Relaxed structures: Ni2Si

In Ni2Si, every Ni atom was replaced by Co or Pd. Each began in the structure of Ni2Si, and the atoms and the lattice relaxed within its symmetry.

Ni2Si (P63/mmc), unstable to distortion according to a learned potential, relaxed in PBEsol (GPAW):
{"group": "P6_3/mmc", "cell": {"a": 3.877, "c": 4.923}, "sites": [["Ni", "2a", 0, 0, 0], ["Ni", "2c", "1/3", "2/3", 0.25], ["Si", "2d", "1/3", "2/3", 0.75]]}

Ni2Si (P63/mmc), unstable to distortion according to a learned potential, relaxed in rev-vdW-DF2 (VASP):
{"group": "P6_3/mmc", "cell": {"a": 3.896, "c": 4.964}, "sites": [["Ni", "2a", 0, 0, 0], ["Ni", "2c", "1/3", "2/3", 0.25], ["Si", "2d", "1/3", "2/3", 0.75]]}

Co2Si (P63/mmc), unstable to distortion according to a learned potential, relaxed in rev-vdW-DF2 (VASP):
{"group": "P6_3/mmc", "cell": {"a": 3.871, "c": 4.865}, "sites": [["Co", "2a", 0, 0, 0], ["Co", "2c", "1/3", "2/3", 0.25], ["Si", "2d", "1/3", "2/3", 0.75]]}

Pd2Si (P63/mmc), unstable to distortion according to a learned potential, relaxed in rev-vdW-DF2 (VASP):
{"group": "P6_3/mmc", "cell": {"a": 4.184, "c": 5.62}, "sites": [["Pd", "2a", 0, 0, 0], ["Pd", "2c", "1/3", "2/3", 0.25], ["Si", "2d", "1/3", "2/3", 0.75]]}

Pd2Si (P63/mmc), held on the lattice of Ni2Si, relaxed in r2SCAN (VASP):
{"group": "P6_3/mmc", "cell": {"a": 3.871, "c": 4.927}, "sites": [["Pd", "2a", 0, 0, 0], ["Pd", "2c", "1/3", "2/3", 0.25], ["Si", "2d", "1/3", "2/3", 0.75]]}

Pd2Si (P63/mmc), held on the lattice of Ni2Si, relaxed in PBEsol (GPAW):
{"group": "P6_3/mmc", "cell": {"a": 3.877, "c": 4.923}, "sites": [["Pd", "2a", 0, 0, 0], ["Pd", "2c", "1/3", "2/3", 0.25], ["Si", "2d", "1/3", "2/3", 0.75]]}

Pd2Si (P63/mmc), held on the lattice of Ni2Si, relaxed in rev-vdW-DF2 (VASP):
{"group": "P6_3/mmc", "cell": {"a": 3.896, "c": 4.963}, "sites": [["Pd", "2a", 0, 0, 0], ["Pd", "2c", "1/3", "2/3", 0.25], ["Si", "2d", "1/3", "2/3", 0.75]]}
